Relaxed structures: Mg5MnS6

The amount of Se in Mg5MnS6 was varied, by putting it in place of one S atom (site 1 of 2) in cells of 48 and 12 atoms. In each cell the atoms and the lattice relaxed.

Mg5MnS6 (C2/m), spin-polarized, relaxed in LDA+U (VASP):
{"group": "C2/m", "cell": {"a": 6.287, "b": 10.89, "c": 6.287, "beta": 109.47}, "sites": [["Mg", "2a", 0, 0, 0], ["Mg", "4g", 0, 0.3336, 0], ["Mg", "4h", 0, 0.1668, 0.5], ["Mn", "2d", 0, 0.5, 0.5], ["S", "4i", 0.2497, 0, 0.7501], ["S", "8j", 0.2498, 0.1668, 0.25]]}

Se substituting for S (site 1 of 2) in Mg5MnS6 (C2/m), 4.17% Se, spin-polarized, relaxed in HSE06 (our DFT code):
48
Lattice="-5.3204 5.5268 6.0136 -5.3204 -5.5268 6.0136 7.4425 5.5268 6.0207" pbc="T T T"
Mg -1.088 1.886 2.969
S -3.199 -1.851 4.508
Se -0.004 0 4.512
S -3.199 1.851 4.508
S 0.001 3.688 4.514
Mg -2.128 3.681 6.012
Mg 4.253 3.695 6.01
Mg -5.318 5.527 6.017
Mg -2.177 0 6.053
Mg 1.085 1.879 6.055
S -4.257 -3.673 7.505
S -1.074 -1.853 7.53
S -4.264 0 7.52
S -1.074 1.853 7.53
S -4.257 3.673 7.505
S 2.126 3.688 7.528
S -1.05 5.527 7.512
S 5.313 5.527 7.506
Mg -3.197 -1.852 9.027
Mn -6.388 0 9.032
Mn -0.007 0 9.021
Mg 3.185 1.837 9.035
Mg -3.197 1.852 9.027
Mg -6.409 3.641 8.983
Mg -0.002 3.68 9.034
Mn -3.144 5.527 8.984
Mn 3.199 5.527 9.036
Mg -0.002 7.374 9.034
S -8.514 0 10.533
S -2.142 0 10.525
S -5.32 1.839 10.528
S 1.062 1.842 10.531
S -2.12 3.675 10.534
S 1.053 5.527 10.533
S -2.12 7.379 10.534
S 1.062 9.212 10.531
Mg -4.256 0 12.022
Mg -7.448 1.846 12.025
Mg -1.067 1.832 12.023
Mg 2.12 3.686 12.026
Mg -1.079 5.527 12.024
Mg 2.12 7.367 12.026
Mg -4.235 3.647 12.069
S -3.194 1.838 13.541
S -0.015 3.688 13.528
S -3.184 5.527 13.546
S -0.015 7.365 13.528
Mg -2.135 3.689 15.049

Se substituting for S (site 1 of 2) in Mg5MnS6 (C2/m), 4.17% Se, spin-polarized, relaxed in PBEsol (our DFT code):
48
Lattice="-5.2879 5.4943 5.9774 -5.2879 -5.4943 5.9774 7.3991 5.4943 5.9863" pbc="T T T"
Mg -1.083 1.874 2.951
S -3.188 -1.822 4.471
Se 0.02 0 4.47
S -3.188 1.822 4.471
S -0.01 3.682 4.477
Mg -2.162 0 6.016
Mg 1.079 1.873 6.022
Mg -2.114 3.655 5.977
Mg 4.228 3.669 5.975
Mg -5.286 5.494 5.982
S -4.22 -3.669 7.471
S -1.055 -1.825 7.496
S -4.26 0 7.491
S -1.055 1.825 7.496
S -4.22 3.669 7.471
S 2.126 3.685 7.496
S -1.061 5.494 7.481
S 5.262 5.494 7.48
Mg -6.371 3.621 8.929
Mn -3.116 5.494 8.924
Mg -3.178 -1.839 8.973
Mn -6.349 0 8.981
Mn -0.005 0 8.968
Mg -3.178 1.839 8.973
Mg 3.168 1.825 8.982
Mg -0.001 3.66 8.981
Mn 3.182 5.494 8.986
Mg -0.001 7.329 8.981
S -2.107 0 10.447
S -8.44 0 10.455
S -5.297 1.812 10.454
S 1.047 1.814 10.459
S -2.117 3.67 10.46
S 1.069 5.494 10.455
S -2.117 7.318 10.46
S 1.047 9.175 10.459
Mg -4.226 0 11.95
Mg -7.402 1.839 11.954
Mg -1.06 1.825 11.953
Mg -4.209 3.621 12
Mg 2.108 3.662 11.957
Mg -1.073 5.494 11.952
Mg 2.108 7.327 11.957
S -3.162 1.809 13.473
S -0.005 3.686 13.457
S -3.187 5.494 13.48
S -0.005 7.303 13.457
Mg -2.12 3.669 14.959

Se substituting for S (site 1 of 2) in Mg5MnS6 (C2/m), 4.17% Se, spin-polarized, relaxed in r2SCAN (our DFT code):
48
Lattice="-5.3241 5.5309 6.0179 -5.3241 -5.5309 6.0179 7.4482 5.5309 6.0254" pbc="T T T"
Mg -1.089 1.886 2.973
S -3.204 -1.848 4.509
Se 0.003 0 4.511
S -3.204 1.848 4.509
S -0.002 3.695 4.515
Mg -2.13 3.684 6.016
Mg 4.257 3.697 6.015
Mg -5.322 5.531 6.021
Mg -2.177 0 6.055
Mg 1.085 1.88 6.059
S -4.257 -3.68 7.513
S -1.071 -1.85 7.538
S -4.271 0 7.529
S -1.071 1.85 7.538
S -4.257 3.68 7.513
S 2.13 3.695 7.536
S -1.056 5.531 7.522
S 5.312 5.531 7.517
Mg -3.199 -1.852 9.033
Mn -6.392 0 9.039
Mn -0.006 0 9.028
Mg 3.188 1.839 9.041
Mg -3.199 1.852 9.033
Mg -6.413 3.645 8.991
Mg -0.002 3.683 9.04
Mn -3.145 5.531 8.99
Mn 3.201 5.531 9.042
Mg -0.002 7.379 9.04
S -8.514 0 10.536
S -2.138 0 10.529
S -5.326 1.836 10.533
S 1.061 1.839 10.536
S -2.124 3.682 10.539
S 1.06 5.531 10.537
S -2.124 7.38 10.539
S 1.061 9.223 10.536
Mg -4.259 0 12.031
Mg -7.454 1.847 12.034
Mg -1.068 1.834 12.033
Mg 2.122 3.689 12.036
Mg -1.078 5.531 12.034
Mg 2.122 7.373 12.036
Mg -4.239 3.651 12.077
S -0.011 3.695 13.541
S -0.011 7.367 13.541
S -3.194 1.836 13.553
S -3.192 5.531 13.56
Mg -2.136 3.692 15.059

Se substituting for S (site 1 of 2) in Mg5MnS6 (C2/m), 16.7% Se, spin-polarized, relaxed in HSE06 (our DFT code):
12
Lattice="2.1427 0 -6.0535 -6.4242 0 -0.0048 3.2121 5.5643 0.0024" pbc="T T T"
Mg 2.09 0 -6.03
Mg -1.043 1.897 -6.039
Mg 2.169 3.667 -6.036
S 0.005 0 -4.544
S -3.216 1.858 -4.545
S -0.004 3.706 -4.543
Mn -2.083 0 -3.051
Mg 1.043 1.905 -3.043
Mg -2.169 3.66 -3.046
Se -4.285 0 -1.517
S -1.068 1.856 -1.513
S 2.144 3.709 -1.51

Se substituting for S (site 1 of 2) in Mg5MnS6 (C2/m), 16.7% Se, spin-polarized, relaxed in PBEsol (our DFT code):
12
Lattice="2.1276 0 -6.0169 -6.3848 0 -0.0069 3.1924 5.5302 0.0034" pbc="T T T"
Mg 2.077 0 -5.995
Mg -1.041 1.89 -6
Mg 2.151 3.64 -5.996
S -0.018 0 -4.503
S -3.188 1.826 -4.51
S 0.004 3.705 -4.507
Mn -2.06 0 -3.033
Mg 1.034 1.892 -3.026
Mg -2.159 3.638 -3.029
Se -4.236 0 -1.527
S -1.073 1.827 -1.515
S 2.119 3.704 -1.511

Se substituting for S (site 1 of 2) in Mg5MnS6 (C2/m), 16.7% Se, spin-polarized, relaxed in r2SCAN (our DFT code):
12
Lattice="2.1433 0 -6.0576 -6.4282 0 -0.0056 3.2141 5.568 0.0028" pbc="T T T"
Mg 2.093 0 -6.034
Mg -1.046 1.897 -6.043
Mg 2.168 3.671 -6.04
S -0.001 0 -4.544
S -3.216 1.856 -4.547
S -0.002 3.712 -4.544
Mn -2.084 0 -3.053
Mg 1.044 1.904 -3.045
Mg -2.17 3.664 -3.048
Se -4.281 0 -1.524
S -1.071 1.852 -1.516
S 2.143 3.716 -1.514

Se substituting for S (site 1 of 2) in Mg5MnS6 (C2/m), 16.7% Se, spin-polarized, relaxed in LDA+U (VASP):
12
Lattice="2.1161 0 -5.977 -6.3429 0 -0.0042 3.1715 5.4925 0.0021" pbc="T T T"
Mg 2.064 0 -5.955
Mg -1.029 1.874 -5.96
Mg 2.142 3.618 -5.958
S 0.002 0 -4.484
S -3.172 1.826 -4.486
S -0.001 3.666 -4.484
Mn -2.056 0 -3.011
Mg 1.03 1.879 -3.006
Mg -2.141 3.613 -3.008
Se -4.227 0 -1.5
S -1.056 1.829 -1.496
S 2.115 3.664 -1.493
